Relaxed structures: TiNi7

One point defect at a time was put into TiNi7: Ni vacancy (site 1 of 3); He interstitial. The perfect cell has 24 atoms. Its lattice was held, and the atoms relaxed.

A neutral Ni vacancy (site 1 of 3) in TiNi7 (P-6m2), 24-atom cell, spin-polarized, relaxed in PBEsol:
{"group": "R32", "cell": {"a": 8.621, "c": 12.111}, "sites": [["Ni", "6c", 0, 0, 0.3319], ["Ni", "9d", 0, 0.4947, 0], ["Ni", "9e", 0, 0.1653, 0.5], ["Ni", "18f", 0.0004, 0.1642, 0.8354], ["Ni", "18f", 0.0014, 0.4964, 0.6664], ["Ti", "9e", 0, 0.6669, 0.5]]}

A neutral He interstitial in TiNi7 (P-6m2), 24-atom cell, spin-polarized, relaxed in PBEsol:
25
Lattice="2.4886 -4.3104 -4.0371 -4.9772 0 -4.0371 2.4886 4.3104 -4.0371" pbc="T T T"
Ni -1.259 -2.147 -8.075
Ni -2.475 -0.007 -8.075
Ni 2.481 -0.022 -8.104
Ni -1.209 2.177 -8.077
Ni 1.232 2.154 -8.084
Ti 0.038 -0.004 -8.028
He 3.76 -0.705 -6.162
Ni -1.24 -3.592 -6.069
Ni 1.167 -3.61 -6.069
Ni -0.049 -1.503 -6.06
Ni 2.306 -1.549 -6.051
Ni -2.48 -1.4 -6.071
Ni -3.695 0.74 -6.067
Ni -1.24 0.699 -6.063
Ni 1.287 0.73 -6.068
Ni -2.327 2.734 -6.053
Ni 0.041 2.855 -6.059
Ni 3.697 0.922 -6.047
Ni 1.253 2.15 -4.065
Ni 1.226 -2.147 -4.038
Ni -2.489 -0.015 -4.046
Ti 0.013 -0.001 -4.048
Ni -1.226 2.127 -4.042
Ni -0.012 -1.431 -2.03
Ti 0.026 0.032 -0.072
